Relaxed structures: VMnFeAl

In VMnFeAl, every Al atom was replaced by Mg, Zn, In or Sn. Each began in the structure of VMnFeAl, and the atoms and the lattice relaxed within its symmetry.

VMnFeAl (F-43m), spin-polarized, relaxed in LDA (GPAW):
{"group": "F-43m", "cell": {"a": 5.635}, "sites": [["Al", "4b", 0, 0, 0.5], ["Fe", "4d", 0.25, 0.25, 0.75], ["Mn", "4c", 0.25, 0.25, 0.25], ["V", "4a", 0, 0, 0]]}

VMnFeAl (F-43m), spin-polarized, relaxed in MS-PBEl (VASP) (doubtful):
{"group": "F-43m", "cell": {"a": 5.731}, "sites": [["Al", "4b", 0, 0, 0.5], ["Fe", "4d", 0.25, 0.25, 0.75], ["Mn", "4c", 0.25, 0.25, 0.25], ["V", "4a", 0, 0, 0]]}

VMnFeAl (F-43m), spin-polarized, relaxed in r2SCAN (GPAW) (doubtful):
{"group": "F-43m", "cell": {"a": 5.988}, "sites": [["Al", "4b", 0, 0, 0.5], ["Fe", "4d", 0.25, 0.25, 0.75], ["Mn", "4c", 0.25, 0.25, 0.25], ["V", "4a", 0, 0, 0]]}

VMnFeMg (F-43m), spin-polarized, relaxed in MS-PBEl (VASP) (doubtful):
{"group": "F-43m", "cell": {"a": 6.178}, "sites": [["Fe", "4d", 0.25, 0.25, 0.75], ["Mg", "4b", 0, 0, 0.5], ["Mn", "4c", 0.25, 0.25, 0.25], ["V", "4a", 0, 0, 0]]}

VMnFeZn (F-43m), spin-polarized, relaxed in MS-PBEl (VASP) (doubtful):
{"group": "F-43m", "cell": {"a": 5.802}, "sites": [["Fe", "4d", 0.25, 0.25, 0.75], ["Mn", "4c", 0.25, 0.25, 0.25], ["V", "4a", 0, 0, 0], ["Zn", "4b", 0, 0, 0.5]]}

VMnFeZn (F-43m), spin-polarized, relaxed in r2SCAN (GPAW) (doubtful):
{"group": "F-43m", "cell": {"a": 5.983}, "sites": [["Fe", "4d", 0.25, 0.25, 0.75], ["Mn", "4c", 0.25, 0.25, 0.25], ["V", "4a", 0, 0, 0], ["Zn", "4b", 0, 0, 0.5]]}

VMnFeIn (F-43m), spin-polarized, relaxed in LDA (GPAW):
{"group": "F-43m", "cell": {"a": 5.864}, "sites": [["Fe", "4d", 0.25, 0.25, 0.75], ["In", "4b", 0, 0, 0.5], ["Mn", "4c", 0.25, 0.25, 0.25], ["V", "4a", 0, 0, 0]]}

VMnFeIn (F-43m), spin-polarized, relaxed in MS-PBEl (VASP) (doubtful):
{"group": "F-43m", "cell": {"a": 6.24}, "sites": [["Fe", "4d", 0.25, 0.25, 0.75], ["In", "4b", 0, 0, 0.5], ["Mn", "4c", 0.25, 0.25, 0.25], ["V", "4a", 0, 0, 0]]}

VMnFeIn (F-43m), spin-polarized, relaxed in r2SCAN (GPAW) (doubtful):
{"group": "F-43m", "cell": {"a": 6.268}, "sites": [["Fe", "4d", 0.25, 0.25, 0.75], ["In", "4b", 0, 0, 0.5], ["Mn", "4c", 0.25, 0.25, 0.25], ["V", "4a", 0, 0, 0]]}

VMnFeSn (F-43m), relaxed in LDA (GPAW):
{"group": "F-43m", "cell": {"a": 5.85}, "sites": [["Fe", "4d", 0.25, 0.25, 0.75], ["Mn", "4c", 0.25, 0.25, 0.25], ["Sn", "4b", 0, 0, 0.5], ["V", "4a", 0, 0, 0]]}

VMnFeSn (F-43m), relaxed in MS-PBEl (VASP):
{"group": "F-43m", "cell": {"a": 5.932}, "sites": [["Fe", "4d", 0.25, 0.25, 0.75], ["Mn", "4c", 0.25, 0.25, 0.25], ["Sn", "4b", 0, 0, 0.5], ["V", "4a", 0, 0, 0]]}

VMnFeSn (F-43m), relaxed in r2SCAN (GPAW):
{"group": "F-43m", "cell": {"a": 5.951}, "sites": [["Fe", "4d", 0.25, 0.25, 0.75], ["Mn", "4c", 0.25, 0.25, 0.25], ["Sn", "4b", 0, 0, 0.5], ["V", "4a", 0, 0, 0]]}

VMnFeIn (F-43m), held on the lattice of VMnFeAl, spin-polarized, relaxed in PBEsol (our DFT code):
{"group": "F-43m", "cell": {"a": 5.686}, "sites": [["Fe", "4d", 0.25, 0.25, 0.75], ["In", "4b", 0, 0, 0.5], ["Mn", "4c", 0.25, 0.25, 0.25], ["V", "4a", 0, 0, 0]]}

VMnFeIn (F-43m), held on the lattice of VMnFeAl, spin-polarized, relaxed in LDA (GPAW):
{"group": "F-43m", "cell": {"a": 5.635}, "sites": [["Fe", "4d", 0.25, 0.25, 0.75], ["In", "4b", 0, 0, 0.5], ["Mn", "4c", 0.25, 0.25, 0.25], ["V", "4a", 0, 0, 0]]}

VMnFeIn (F-43m), held on the lattice of VMnFeAl, spin-polarized, relaxed in MS-PBEl (VASP) (doubtful):
{"group": "F-43m", "cell": {"a": 5.731}, "sites": [["Fe", "4d", 0.25, 0.25, 0.75], ["In", "4b", 0, 0, 0.5], ["Mn", "4c", 0.25, 0.25, 0.25], ["V", "4a", 0, 0, 0]]}

VMnFeIn (F-43m), held on the lattice of VMnFeAl, spin-polarized, relaxed in r2SCAN (GPAW) (doubtful):
{"group": "F-43m", "cell": {"a": 5.988}, "sites": [["Fe", "4d", 0.25, 0.25, 0.75], ["In", "4b", 0, 0, 0.5], ["Mn", "4c", 0.25, 0.25, 0.25], ["V", "4a", 0, 0, 0]]}
